Relaxed structures: Sc4PdGa3

One point defect at a time was put into Sc4PdGa3: Ga vacancy (site 1 of 3); Ga vacancy (site 3 of 3); C interstitial. The perfect cell has 32 atoms. Its lattice was held, and the atoms relaxed.

Sc4PdGa3 (Pmm2), relaxed in PBEsol:
{"group": "Pmm2", "cell": {"a": 3.44, "b": 4.193, "c": 10.417}, "sites": [["Ga", "1a", 0, 0, 0.5748], ["Ga", "1c", 0.5, 0, 0.078], ["Ga", "1d", 0.5, 0.5, 0.2322], ["Pd", "1b", 0, 0.5, 0.7343], ["Sc", "1a", 0, 0, 0.3086], ["Sc", "1b", 0, 0.5, 0.9988], ["Sc", "1c", 0.5, 0, 0.8], ["Sc", "1d", 0.5, 0.5, 0.5159]]}

Sc4PdGa3 (Pmm2), relaxed in r2SCAN+SOC:
{"group": "Pmm2", "cell": {"a": 3.53, "b": 4.185, "c": 10.467}, "sites": [["Ga", "1b", 0, 0.5, 0.5729], ["Ga", "1c", 0.5, 0, 0.2322], ["Ga", "1d", 0.5, 0.5, 0.0781], ["Pd", "1a", 0, 0, 0.7357], ["Sc", "1a", 0, 0, 0.0011], ["Sc", "1b", 0, 0.5, 0.3061], ["Sc", "1c", 0.5, 0, 0.5181], ["Sc", "1d", 0.5, 0.5, 0.7983]]}

A neutral Ga vacancy (site 1 of 3) in Sc4PdGa3 (Pmm2), 32-atom cell, relaxed in r2SCAN:
{"group": "Fmm2", "cell": {"a": 8.378, "b": 14.107, "c": 20.936}, "sites": [["Ga", "4a", 0, 0, 0.4641], ["Ga", "8c", 0, 0.1224, 0.212], ["Ga", "8c", 0, 0.1259, 0.7103], ["Ga", "8c", 0, 0.2413, 0.4641], ["Ga", "16e", 0.2496, 0.1232, 0.1331], ["Pd", "8b", 0.25, 0.25, 0.3823], ["Pd", "8d", 0.2468, 0, 0.884], ["Sc", "4a", 0, 0, 0.097], ["Sc", "4a", 0, 0, 0.5965], ["Sc", "8b", 0.25, 0.25, 0.249], ["Sc", "8c", 0, 0.1261, 0.3512], ["Sc", "8c", 0, 0.1262, 0.8514], ["Sc", "8c", 0, 0.2477, 0.0964], ["Sc", "8d", 0.2459, 0, 0.7502], ["Sc", "16e", 0.2387, 0.1238, 0.9901]]}

A neutral Ga vacancy (site 1 of 3) in Sc4PdGa3 (Pmm2), 32-atom cell, relaxed in PBEsol:
{"group": "Fmm2", "cell": {"a": 8.386, "b": 13.759, "c": 20.833}, "sites": [["Ga", "4a", 0, 0, 0.4634], ["Ga", "8c", 0, 0.1231, 0.2117], ["Ga", "8c", 0, 0.1255, 0.7106], ["Ga", "8c", 0, 0.2391, 0.4635], ["Ga", "16e", 0.2494, 0.1232, 0.1332], ["Pd", "8b", 0.25, 0.25, 0.3834], ["Pd", "8d", 0.2478, 0, 0.8838], ["Sc", "4a", 0, 0, 0.0953], ["Sc", "4a", 0, 0, 0.5951], ["Sc", "8b", 0.25, 0.25, 0.2505], ["Sc", "8c", 0, 0.1255, 0.35], ["Sc", "8c", 0, 0.1256, 0.8514], ["Sc", "8c", 0, 0.2483, 0.0953], ["Sc", "8d", 0.2472, 0, 0.7512], ["Sc", "16e", 0.2363, 0.123, 0.9907]]}

A neutral Ga vacancy (site 1 of 3) in Sc4PdGa3 (Pmm2), 32-atom cell, relaxed in r2SCAN+SOC:
{"group": "Fmm2", "cell": {"a": 8.371, "b": 14.12, "c": 20.933}, "sites": [["Ga", "4a", 0, 0, 0.4642], ["Ga", "8c", 0, 0.1224, 0.212], ["Ga", "8c", 0, 0.1259, 0.7103], ["Ga", "8c", 0, 0.2414, 0.4641], ["Ga", "16e", 0.2495, 0.1231, 0.1331], ["Pd", "8b", 0.25, 0.25, 0.3823], ["Pd", "8d", 0.2468, 0, 0.8841], ["Sc", "4a", 0, 0, 0.097], ["Sc", "4a", 0, 0, 0.5966], ["Sc", "8b", 0.25, 0.25, 0.2489], ["Sc", "8c", 0, 0.1261, 0.3512], ["Sc", "8c", 0, 0.1262, 0.8513], ["Sc", "8c", 0, 0.2477, 0.0964], ["Sc", "8d", 0.2459, 0, 0.7503], ["Sc", "16e", 0.2387, 0.1239, 0.9901]]}

A neutral Ga vacancy (site 3 of 3) in Sc4PdGa3 (Pmm2), 32-atom cell, relaxed in r2SCAN:
{"group": "Fmm2", "cell": {"a": 8.378, "b": 14.107, "c": 20.936}, "sites": [["Ga", "4a", 0, 0, 0.8346], ["Ga", "8b", 0.25, 0.25, 0.2583], ["Ga", "8c", 0, 0.1256, 0.089], ["Ga", "8c", 0, 0.1266, 0.5881], ["Ga", "8c", 0, 0.2484, 0.8359], ["Ga", "8d", 0.2487, 0, 0.7601], ["Pd", "16e", 0.2499, 0.1238, 0.5062], ["Sc", "4a", 0, 0, 0.481], ["Sc", "4a", 0, 0, 0.9756], ["Sc", "8b", 0.25, 0.25, 0.1159], ["Sc", "8c", 0, 0.1205, 0.2267], ["Sc", "8c", 0, 0.1238, 0.7209], ["Sc", "8c", 0, 0.2492, 0.4741], ["Sc", "8d", 0.2494, 0, 0.6173], ["Sc", "16e", 0.2457, 0.1231, 0.3725]]}

A neutral Ga vacancy (site 3 of 3) in Sc4PdGa3 (Pmm2), 32-atom cell, relaxed in PBEsol:
{"group": "Fmm2", "cell": {"a": 8.386, "b": 13.759, "c": 20.833}, "sites": [["Ga", "4a", 0, 0, 0.8354], ["Ga", "8b", 0.25, 0.25, 0.2581], ["Ga", "8c", 0, 0.1259, 0.0883], ["Ga", "8c", 0, 0.1268, 0.5871], ["Ga", "8c", 0, 0.2433, 0.8362], ["Ga", "8d", 0.2485, 0, 0.7597], ["Pd", "16e", 0.2498, 0.1239, 0.507], ["Sc", "4a", 0, 0, 0.4797], ["Sc", "4a", 0, 0, 0.9746], ["Sc", "8b", 0.25, 0.25, 0.1171], ["Sc", "8c", 0, 0.121, 0.2259], ["Sc", "8c", 0, 0.1235, 0.7195], ["Sc", "8c", 0, 0.25, 0.9734], ["Sc", "8d", 0.2498, 0, 0.1183], ["Sc", "16e", 0.2407, 0.1223, 0.3735]]}

A neutral Ga vacancy (site 3 of 3) in Sc4PdGa3 (Pmm2), 32-atom cell, relaxed in r2SCAN+SOC:
{"group": "Fmm2", "cell": {"a": 8.371, "b": 14.12, "c": 20.933}, "sites": [["Ga", "4a", 0, 0, 0.8345], ["Ga", "8b", 0.25, 0.25, 0.2583], ["Ga", "8c", 0, 0.1257, 0.089], ["Ga", "8c", 0, 0.1266, 0.5881], ["Ga", "8c", 0, 0.2487, 0.8359], ["Ga", "8d", 0.2489, 0, 0.7602], ["Pd", "16e", 0.2499, 0.1238, 0.5062], ["Sc", "4a", 0, 0, 0.481], ["Sc", "4a", 0, 0, 0.9756], ["Sc", "8b", 0.25, 0.25, 0.116], ["Sc", "8c", 0, 0.1205, 0.2268], ["Sc", "8c", 0, 0.1239, 0.7209], ["Sc", "8c", 0, 0.2492, 0.4741], ["Sc", "8d", 0.2495, 0, 0.6172], ["Sc", "16e", 0.2461, 0.1231, 0.3725]]}

A neutral C interstitial in Sc4PdGa3 (Pmm2), 32-atom cell, relaxed in r2SCAN:
{"group": "Fmm2", "cell": {"a": 8.378, "b": 14.107, "c": 20.936}, "sites": [["C", "4a", 0, 0, 0.649], ["Ga", "4a", 0, 0, 0.3448], ["Ga", "4a", 0, 0, 0.8418], ["Ga", "8b", 0.25, 0.25, 0.2635], ["Ga", "8c", 0, 0.1224, 0.0934], ["Ga", "8c", 0, 0.1243, 0.5931], ["Ga", "8c", 0, 0.247, 0.8404], ["Ga", "8d", 0.2415, 0, 0.2684], ["Pd", "16e", 0.2498, 0.1258, 0.0136], ["Sc", "4a", 0, 0, 0.4813], ["Sc", "4a", 0, 0, 0.9815], ["Sc", "8b", 0.25, 0.25, 0.122], ["Sc", "8c", 0, 0.116, 0.7252], ["Sc", "8c", 0, 0.1247, 0.2278], ["Sc", "8c", 0, 0.2482, 0.4815], ["Sc", "8d", 0.2448, 0, 0.1262], ["Sc", "16e", 0.2491, 0.1259, 0.3812]]}

A neutral C interstitial in Sc4PdGa3 (Pmm2), 32-atom cell, relaxed in PBEsol:
{"group": "Fmm2", "cell": {"a": 8.386, "b": 13.759, "c": 20.833}, "sites": [["C", "4a", 0, 0, 0.6499], ["Ga", "4a", 0, 0, 0.3441], ["Ga", "4a", 0, 0, 0.8417], ["Ga", "8b", 0.25, 0.25, 0.2637], ["Ga", "8c", 0, 0.1221, 0.0927], ["Ga", "8c", 0, 0.1247, 0.5923], ["Ga", "8c", 0, 0.248, 0.8409], ["Ga", "8d", 0.2426, 0, 0.268], ["Pd", "16e", 0.2496, 0.125, 0.0141], ["Sc", "4a", 0, 0, 0.4804], ["Sc", "4a", 0, 0, 0.9805], ["Sc", "8b", 0.25, 0.25, 0.1228], ["Sc", "8c", 0, 0.1176, 0.7249], ["Sc", "8c", 0, 0.1251, 0.2265], ["Sc", "8c", 0, 0.2484, 0.481], ["Sc", "8d", 0.2458, 0, 0.1266], ["Sc", "16e", 0.2496, 0.1258, 0.3822]]}

A neutral C interstitial in Sc4PdGa3 (Pmm2), 32-atom cell, relaxed in r2SCAN+SOC:
{"group": "Fmm2", "cell": {"a": 8.371, "b": 14.12, "c": 20.933}, "sites": [["C", "4a", 0, 0, 0.649], ["Ga", "4a", 0, 0, 0.3448], ["Ga", "4a", 0, 0, 0.8418], ["Ga", "8b", 0.25, 0.25, 0.2635], ["Ga", "8c", 0, 0.1224, 0.0935], ["Ga", "8c", 0, 0.1242, 0.5931], ["Ga", "8c", 0, 0.2468, 0.8404], ["Ga", "8d", 0.2415, 0, 0.2684], ["Pd", "16e", 0.2497, 0.1258, 0.0135], ["Sc", "4a", 0, 0, 0.4813], ["Sc", "4a", 0, 0, 0.9815], ["Sc", "8b", 0.25, 0.25, 0.122], ["Sc", "8c", 0, 0.116, 0.7252], ["Sc", "8c", 0, 0.1248, 0.2278], ["Sc", "8c", 0, 0.2481, 0.4815], ["Sc", "8d", 0.2447, 0, 0.1262], ["Sc", "16e", 0.2491, 0.1259, 0.3812]]}
